Relaxed structures: FeSe2

A uniaxial stress strained FeSe2 along [001]. Positive strain is tensile. The atoms and the rest of the lattice relaxed, so that the only stress is the imposed one.

FeSe2 (Pnnm), -1.5% uniaxial strain along [001], relaxed in PBE (GPAW) (doubtful):
{"group": "Pnnm", "cell": {"a": 4.836, "b": 5.796, "c": 3.552}, "sites": [["Fe", "2a", 0, 0, 0], ["Se", "4g", 0.2164, 0.3677, 0]]}

FeSe2 (Pnnm), +1.5% uniaxial strain along [001], relaxed in PBE (GPAW) (doubtful):
{"group": "Pnnm", "cell": {"a": 4.783, "b": 5.78, "c": 3.66}, "sites": [["Fe", "2a", 0, 0, 0], ["Se", "4g", 0.2191, 0.3677, 0]]}

FeSe2 (Pnnm), +3% uniaxial strain along [001], relaxed in PBE (GPAW) (doubtful):
{"group": "Pnnm", "cell": {"a": 4.759, "b": 5.774, "c": 3.714}, "sites": [["Fe", "2a", 0, 0, 0], ["Se", "4g", 0.2203, 0.3677, 0]]}

FeSe2 (Pnnm), +3% uniaxial strain along [001], other dimensions held, relaxed in PBE (GPAW) (doubtful):
{"group": "Pnnm", "cell": {"a": 4.809, "b": 5.788, "c": 3.714}, "sites": [["Fe", "2a", 0, 0, 0], ["Se", "4g", 0.2202, 0.3679, 0]]}
